Relaxed structures: PdCu

In PdCu, every Cu atom was replaced by Li, Mg or Al. Each began in the structure of PdCu, and the atoms and the lattice relaxed within its symmetry.

PdLi (Pm-3m), relaxed in PBEsol (GPAW):
{"group": "Pm-3m", "cell": {"a": 2.955}, "sites": [["Li", "1a", 0, 0, 0], ["Pd", "1b", 0.5, 0.5, 0.5]]}

PdMg (Pm-3m), relaxed in LDA (Quantum ESPRESSO):
{"group": "Pm-3m", "cell": {"a": 3.101}, "sites": [["Mg", "1a", 0, 0, 0], ["Pd", "1b", 0.5, 0.5, 0.5]]}

PdAl (Pm-3m), held on the lattice of PdCu, relaxed in PBEsol (GPAW):
{"group": "Pm-3m", "cell": {"a": 2.969}, "sites": [["Al", "1a", 0, 0, 0], ["Pd", "1b", 0.5, 0.5, 0.5]]}
